Relaxed structures: Mg4Zn3O7

In Mg4Zn3O7, one O atom in 21 (site 4 of 4) was replaced by N, F or Cl. All runs used one cell of 42 atoms, in which the atoms and the lattice relaxed.

Mg4Zn3O7 (C2/m), relaxed in PBE:
{"group": "C2/m", "cell": {"a": 9.609, "b": 4.28, "c": 6.771, "beta": 97.89}, "sites": [["Mg", "4i", 0.0722, 0.5, 0.2134], ["Mg", "4i", 0.2126, 0.5, 0.6438], ["O", "2d", 0, 0.5, 0.5], ["O", "4i", 0.0755, 0, 0.2158], ["O", "4i", 0.1388, 0.5, 0.9253], ["O", "4i", 0.2184, 0, 0.6422], ["Zn", "2c", 0, 0, 0.5], ["Zn", "4i", 0.1426, 0, 0.9264]]}

N substituting for O (site 4 of 4) in Mg4Zn3O7 (C2/m), 1 in 21, spin-polarized, relaxed in PBE:
42
Lattice="-0.9511 -4.2653 6.7299 4.8115 6.3957 0.0065 -4.8178 6.4005 -0.0073" pbc="T T T"
O -1.395 2.095 0.504
Zn -1.524 4.264 0.457
O 3.363 4.266 0.51
O -1.406 6.43 0.499
Zn 3.361 6.393 0.501
Zn -1.452 8.535 0.496
Mg 0.488 2.135 1.432
O 0.494 4.265 1.429
Mg 0.484 6.396 1.429
O -4.295 6.395 1.461
O 0.522 8.535 1.46
Mg 0.487 10.662 1.452
Mg -2.379 2.135 2.392
O 2.36 2.137 2.413
Mg 2.415 4.264 2.396
Mg -2.385 6.397 2.398
O 2.361 6.393 2.412
O -2.437 4.264 2.462
O -0.482 6.41 3.336
Zn -0.472 0 3.367
O -0.474 2.134 3.361
Zn -0.492 4.272 3.35
Zn -0.486 8.526 3.368
O -0.484 10.652 3.36
O -3.317 2.135 4.326
Mg 1.428 2.132 4.333
Mg -3.381 4.267 4.337
O 1.488 4.26 4.319
O -3.321 6.403 4.33
Mg 1.439 6.396 4.326
O -1.41 -0.003 5.244
Mg -1.44 -2.137 5.294
Mg -1.439 2.136 5.294
O 3.34 2.133 5.273
O -1.466 4.273 5.284
Mg -1.437 6.404 5.299
Zn 0.482 0 6.236
Zn -4.325 2.099 6.23
O 0.453 2.179 6.226
O -4.362 4.219 6.221
Zn 0.488 4.299 6.234
N 0.502 6.397 6.26

F substituting for O (site 4 of 4) in Mg4Zn3O7 (C2/m), 1 in 21, relaxed in PBE:
42
Lattice="-0.913 -4.3149 6.7174 4.8625 6.4713 0.0418 -4.8624 6.4712 -0.0433" pbc="T T T"
O -1.409 2.168 0.496
O -1.408 6.463 0.496
Zn 3.457 6.457 0.538
Zn -1.408 8.641 0.497
O -1.371 10.782 0.494
Zn -1.294 4.314 0.566
O -4.287 6.453 1.371
Mg 0.519 6.47 1.446
O 0.574 8.646 1.424
Mg 0.52 2.157 1.453
O 0.577 4.314 1.494
Mg 0.483 10.785 1.502
O -2.477 4.311 2.344
Mg -2.385 2.168 2.362
O 2.404 2.158 2.42
Mg 2.479 4.307 2.415
Mg -2.389 6.466 2.351
O 2.405 6.474 2.407
Zn -0.462 0.009 3.375
O -0.464 2.145 3.354
Zn -0.445 4.31 3.403
O 4.392 4.322 3.408
O -0.449 6.475 3.368
Zn -0.469 8.622 3.377
O -3.341 2.15 4.314
Mg 1.474 2.143 4.331
Mg -3.389 4.324 4.29
O -3.328 6.467 4.265
Mg 1.498 6.475 4.281
O 1.526 4.325 4.369
Mg -1.502 6.47 5.236
Mg -1.443 -2.137 5.282
O -1.536 0.002 5.273
Mg -1.444 2.138 5.278
O 3.397 2.149 5.305
O -1.467 4.319 5.254
F 0.374 6.47 6.139
O 0.474 -2.099 6.209
Zn 0.559 -0.001 6.236
O 0.472 2.098 6.205
Zn -4.3 2.314 6.195
Zn 0.575 4.156 6.251

Cl substituting for O (site 4 of 4) in Mg4Zn3O7 (C2/m), 1 in 21, relaxed in PBE:
42
Lattice="-0.9222 -4.3152 6.8107 4.9323 6.4716 0.0451 -4.9313 6.4708 -0.047" pbc="T T T"
O -1.418 2.185 0.5
O -1.425 6.459 0.499
Zn -1.347 8.652 0.53
O -1.406 10.771 0.522
Zn -1.243 4.319 0.622
Zn 3.587 6.435 0.561
O -4.368 6.477 1.434
Mg 0.523 6.471 1.449
Mg 0.529 2.162 1.479
O 0.593 4.32 1.505
O 0.577 8.616 1.478
Mg 0.43 10.774 1.681
O 2.43 2.143 2.431
Mg -2.41 2.201 2.379
O -2.532 4.324 2.41
Mg 2.5 4.275 2.43
Mg -2.427 6.464 2.369
O 2.452 6.475 2.365
Zn -0.443 0.035 3.442
O -0.476 2.182 3.383
O -0.466 6.461 3.391
Zn -0.452 4.326 3.508
O 4.426 4.296 3.492
Zn -0.472 8.586 3.482
Mg 1.616 6.474 4.182
O -3.375 2.155 4.336
O -3.413 6.471 4.302
Mg 1.482 2.157 4.364
Mg -3.442 4.313 4.354
O 1.559 4.314 4.384
Mg -1.475 -2.138 5.338
O -1.517 0.007 5.277
Mg -1.477 2.146 5.329
O -1.558 4.322 5.323
Mg -1.653 6.465 5.273
O 3.373 2.139 5.372
O 0.432 -2.086 6.276
Zn 0.537 0.002 6.321
O 0.424 2.086 6.252
Zn -4.288 2.41 6.314
Cl 0.531 6.47 6.313
Zn 0.671 4.055 6.377
